RbMnVF6 (P312)

This crystal was derived from KMnVF6 (P312) by replacing K by Rb.

How was it computed?
Structure relaxed by r2SCAN in the program VASP. Relaxed separately: PBEsol (GPAW) and the machine-learned potential MACE-MPA-0.

Computing times, on virtual CPUs of a shared Intel Xeon server
Method | k-points | One run
r2SCAN (VASP) | 5×5×5 | not given
r2SCAN (GPAW) | 5×5×5 | 2.2 min on 8 CPUs
PBEsol (GPAW) | 5×5×5 | 2 min on 4 CPUs
HSE06 (VASP) | 3×3×3 | not given
MACE-MPA-0 | n/a | under 1 s on 1 CPU
PBEsol+DMFT (w2dynamics) | 8×8×6 | not given
One run is the wall time to compute the 9-atom cell from scratch, at fixed geometry with those k-points, plus any analysis of its bands, orbitals and charges, which differs between methods. DMFT's k-points and times are for primitive cells, which can have fewer atoms, and one run covers its bands and all the iterations of its loop.

r2SCAN often misses the gap of magnetic compounds like this one. The formation energy's elemental references include antiferromagnetic fcc Mn. Bulk RbMnVF6 was computed with parallel spins. At its relaxed geometry under PBEsol, one antiparallel start ends about 15 meV per magnetic atom higher, and no other order was tried. A review of the runs doubts the band gap and formation energy from r2SCAN (VASP), as the run may have ended in a false, metastable or unconverged electronic or spin state.

Where are the atoms?
The crystal is trigonal (P312). Its primitive cell in JSON:
{"lattice_angstrom": [[-2.7398, 4.7454, 0.0], [-2.7398, -4.7454, 0.0], [0.0, 0.0, 5.9377]], "species": ["F", "F", "F", "F", "F", "F", "Rb", "V", "Mn"], "fractional": [[0.3884, 0.0211, 0.6828], [0.9789, 0.3673, 0.6828], [0.6327, 0.6116, 0.6828], [0.9789, 0.6116, 0.3172], [0.6327, 0.0211, 0.3172], [0.3884, 0.3673, 0.3172], [0.0, 0.0, 0.0], [0.6667, 0.3333, 0.5], [0.3333, 0.6667, 0.5]]}

What does the calculation predict?
Method | Formation energy (eV/atom) | Spin moment per atom (μB) | Volume per atom (Å³) | Bulk modulus (GPa)
r2SCAN | −3.098 | 0.78 | 17.16 | n/a
PBEsol | −2.615 | 0.78 | 17.18 | n/a
MACE-MPA-0 | n/a | n/a | 18.77 | 25

It has no band gap in r2SCAN. Dynamical mean-field theory (PBEsol+DMFT in w2dynamics; U = 6.8 eV and J = 0.76 eV on Mn d; U = 5.8 eV and J = 0.64 eV on V d; a static U of 12 eV on F p) describes the paramagnet at 600 K. Such results depend on U and J. The paramagnet is an insulator, but the Monte Carlo doesn't settle the size of its gap. It has unscreened d moments of up to 4.9 μB.

What is known of its stability?
At 0 K, MACE-MPA-0 finds no imaginary vibration in a supercell of 72 atoms.